Crystal record: YBeAsO (P4/nmm)

YBeAsO was built from YZnAsO (P4/nmm) by replacing Zn by Be.

The geometry is from PBE (VASP, 520 eV cutoff) under symmetry constraints. Values from the machine-learned potential SevenNet-0 follow a separate relaxation.

Computing times, on virtual CPUs of a shared server
Method | k-points | One run
PBE (VASP) | 7×7×3 | 66 s on 1 CPU
SevenNet-0 | n/a | under 1 s on 1 CPU
One run is the wall time to compute the 8-atom cell from scratch, at fixed geometry with those k-points, plus any analysis of its bands, orbitals and charges, which differs between methods.

The crystal is tetragonal, P4/nmm (No. 129, origin choice 1), with a = 3.826 Å, c = 8.641 Å. Its sites are O 2a (0, 0, 0); Be 2b (0, 0, 1/2); As 2c (0, 1/2, 0.343); Y 2c (1/2, 0, 0.132). Y has 4 O at 2.23 Å; Be has 4 As at 2.34 Å.

Property | PBE | SevenNet-0
Band gap (eV) | 1.08 | n/a
Formation energy (eV/atom) | −1.847 | −1.826
Volume per atom (Å³) | 15.82 | 15.98
Bulk modulus (GPa) | 83 | 71
Harmonic-mean electron mass (m_e) | 0.415 | n/a
Harmonic-mean hole mass (m_e) | 0.33 | n/a
Shear modulus (GPa) | 41 | 38
Debye temperature from elasticity (K) | 379 | 367
Highest TO phonon at Γ (cm⁻¹) | 534 | 571

In PBE the gap is indirect; the valence edge is mainly As p; the conduction edge is mainly Y d and Be p.

At 0 K, PBE finds no imaginary vibration at the zone centre.